WCrSi4 (C2/m)

The starting structure is that of WSi2 (I4/mmm), with 1/2 of the W replaced by Cr in one ordered arrangement.

The DFT code relaxed the cell in PBEsol, with the DFT code's soft PAW datasets, plane waves to 420 eV, Gaussian smearing of 0.1 eV. A copy was also relaxed with the machine-learned potential SevenNet-l3i5 and r2SCAN.

Computing times, on virtual CPUs of a shared Intel Xeon (Granite Rapids) server
Method | k-points | One run
PBEsol | 12×12×6 | 86 s on 1 CPU
r2SCAN | 12×12×6 | 2.1 min on 1 CPU
SevenNet-l3i5 | n/a | under 1 s on 1 CPU
One run is the wall time to compute the 6-atom cell from scratch, at fixed geometry with those k-points, plus any analysis of its bands, orbitals and charges, which differs between methods.

The density of states is a broadened average over interpolated bands, and can be 20% or more from the value at the Fermi level itself. The properties listed below are for a state with no moment on Cr.

Property | PBEsol | SevenNet-l3i5 | r2SCAN
Formation energy (eV/atom) | −0.441 | −0.337 | −0.263
Volume per atom (Å³) | 12.55 | 13.01 | 12.58
Bulk modulus (GPa) | 219 | 209 | n/a
Density of states at E_F (states/eV per atom) | 0.13 | n/a | 0.09
Shear modulus (GPa) | 188 | 83 | n/a
Debye temperature from elasticity (K) | 697 | 473 | n/a
Highest phonon at Γ (cm⁻¹) | 471 | 452 | n/a

It has no band gap in PBEsol, and the states at the Fermi level are mainly Cr d and W d.

At 0 K, PBEsol finds no imaginary vibration at the zone centre.

The crystal is monoclinic (C2/m). Its primitive cell in fractional coordinates:
a, b, c = 4.427, 4.427, 6.255 Å; α, β, γ = 110.63°, 110.63°, 41.55°
Si 0.3356 0.3356 0.1595
Si 0.6635 0.6635 0.3226
Si 0.3365 0.3365 0.6774
Si 0.6644 0.6644 0.8405
Cr 0 0 0
W 0 0 0.5